Computed properties of Ge6SnS4Te3 (Immm)

Ge6SnS4Te3 was derived from Pb6SnS4Te3 (Immm; itself made from PbS by substitution) by replacing Pb by Ge.

Method
We optimised the atoms and lattice with plane-wave PBEsol in VASP, keeping the symmetry. For comparison we relaxed it with the machine-learned potential PET-MAD-S 1.6.

Computing times, on virtual CPUs of a shared server
Method | k-points | One run
PBEsol (VASP) | 8×8×8 | 3.1 min on 12 CPUs
PET-MAD-S 1.6 | n/a | under 1 s on 1 CPU
One run is the wall time to compute the 14-atom cell from scratch, at fixed geometry with those k-points, plus any analysis of its bands, orbitals and charges, which differs between methods.

A machine-learned potential finds that this structure, once disturbed, distorts and gains at least 52 meV per atom. The formation energy's elemental references include the S8 molecule.

Properties
Method | Formation energy (eV/atom) | Volume per atom (Å³)
PBEsol | −0.154 | 22.71
PET-MAD-S 1.6 | −0.080 | 23.74

It has no band gap in PBEsol. Local-orbital RPBE in the program SIESTA disagrees on the volume per atom, giving 25.46 Å³.

Stability
At 0 K, PET-MAD-S 1.6 finds it unstable, with imaginary vibration at the zone centre (down to 153i cm⁻¹).

Structure
Orthorhombic, Immm (No. 71), with a = 3.974 Å, b = 5.739 Å, c = 27.876 Å
S 4j (0, 1/2, 0.0739), 4j (1/2, 0, 0.1417)
Sn 2c (0, 0, 1/2)
Te 4j (0, 1/2, 0.2147), 2b (1/2, 0, 0)
Ge 4i (0, 0, 0.0790), 4i (0, 0, 0.3632), 4i (0, 0, 0.2090)

Sn has 4 S at 2.86 and 2 Te at 2.87 Å.